Relaxed structures: PbSrTi2O6

A uniaxial stress strained PbSrTi2O6 along [001]. Positive strain is tensile. The atoms and the rest of the lattice relaxed, so that the only stress is the imposed one.

PbSrTi2O6 (Fm-3m), -2% uniaxial strain along [001], relaxed in r2SCAN (VASP):
{"group": "I4/mmm", "cell": {"a": 5.584, "c": 7.697}, "sites": [["O", "4c", 0, 0.5, 0], ["O", "8f", 0.25, 0.25, 0.25], ["Pb", "2a", 0, 0, 0], ["Sr", "2b", 0, 0, 0.5], ["Ti", "4d", 0, 0.5, 0.25]]}

PbSrTi2O6 (Fm-3m), -2% uniaxial strain along [001], relaxed in PBEsol (GPAW):
{"group": "I4/mmm", "cell": {"a": 5.562, "c": 7.667}, "sites": [["O", "4c", 0, 0.5, 0], ["O", "8f", 0.25, 0.25, 0.25], ["Pb", "2a", 0, 0, 0], ["Sr", "2b", 0, 0, 0.5], ["Ti", "4d", 0, 0.5, 0.25]]}

PbSrTi2O6 (Fm-3m), -1% uniaxial strain along [001], relaxed in r2SCAN (VASP):
{"group": "I4/mmm", "cell": {"a": 5.569, "c": 7.776}, "sites": [["O", "4c", 0, 0.5, 0], ["O", "8f", 0.25, 0.25, 0.25], ["Pb", "2a", 0, 0, 0], ["Sr", "2b", 0, 0, 0.5], ["Ti", "4d", 0, 0.5, 0.25]]}

PbSrTi2O6 (Fm-3m), -1% uniaxial strain along [001], relaxed in PBEsol (GPAW):
{"group": "I4/mmm", "cell": {"a": 5.547, "c": 7.745}, "sites": [["O", "4c", 0, 0.5, 0], ["O", "8f", 0.25, 0.25, 0.25], ["Pb", "2a", 0, 0, 0], ["Sr", "2b", 0, 0, 0.5], ["Ti", "4d", 0, 0.5, 0.25]]}

PbSrTi2O6 (Fm-3m), +1% uniaxial strain along [001], relaxed in r2SCAN (VASP):
{"group": "I4/mmm", "cell": {"a": 5.539, "c": 7.933}, "sites": [["O", "4c", 0, 0.5, 0], ["O", "8f", 0.25, 0.25, 0.25], ["Pb", "2a", 0, 0, 0], ["Sr", "2b", 0, 0, 0.5], ["Ti", "4d", 0, 0.5, 0.25]]}

PbSrTi2O6 (Fm-3m), +1% uniaxial strain along [001], relaxed in PBEsol (GPAW):
{"group": "I4/mmm", "cell": {"a": 5.518, "c": 7.901}, "sites": [["O", "4c", 0, 0.5, 0], ["O", "8f", 0.25, 0.25, 0.25], ["Pb", "2a", 0, 0, 0], ["Sr", "2b", 0, 0, 0.5], ["Ti", "4d", 0, 0.5, 0.25]]}

PbSrTi2O6 (Fm-3m), +2% uniaxial strain along [001], relaxed in r2SCAN (VASP):
{"group": "I4/mmm", "cell": {"a": 5.525, "c": 8.011}, "sites": [["O", "4c", 0, 0.5, 0], ["O", "8f", 0.25, 0.25, 0.25], ["Pb", "2a", 0, 0, 0], ["Sr", "2b", 0, 0, 0.5], ["Ti", "4d", 0, 0.5, 0.25]]}

PbSrTi2O6 (Fm-3m), +2% uniaxial strain along [001], relaxed in PBEsol (GPAW):
{"group": "I4/mmm", "cell": {"a": 5.504, "c": 7.98}, "sites": [["O", "4c", 0, 0.5, 0], ["O", "8f", 0.25, 0.25, 0.25], ["Pb", "2a", 0, 0, 0], ["Sr", "2b", 0, 0, 0.5], ["Ti", "4d", 0, 0.5, 0.25]]}

PbSrTi2O6 (Fm-3m), +2% uniaxial strain along [001], other dimensions held, relaxed in r2SCAN (VASP):
{"group": "I4/mmm", "cell": {"a": 5.554, "c": 8.011}, "sites": [["O", "4c", 0, 0.5, 0], ["O", "8f", 0.25, 0.25, 0.25], ["Pb", "2a", 0, 0, 0], ["Sr", "2b", 0, 0, 0.5], ["Ti", "4d", 0, 0.5, 0.25]]}

PbSrTi2O6 (Fm-3m), +2% uniaxial strain along [001], other dimensions held, relaxed in PBEsol (GPAW):
{"group": "I4/mmm", "cell": {"a": 5.532, "c": 7.98}, "sites": [["O", "4c", 0, 0.5, 0], ["O", "8f", 0.25, 0.25, 0.25], ["Pb", "2a", 0, 0, 0], ["Sr", "2b", 0, 0, 0.5], ["Ti", "4d", 0, 0.5, 0.25]]}
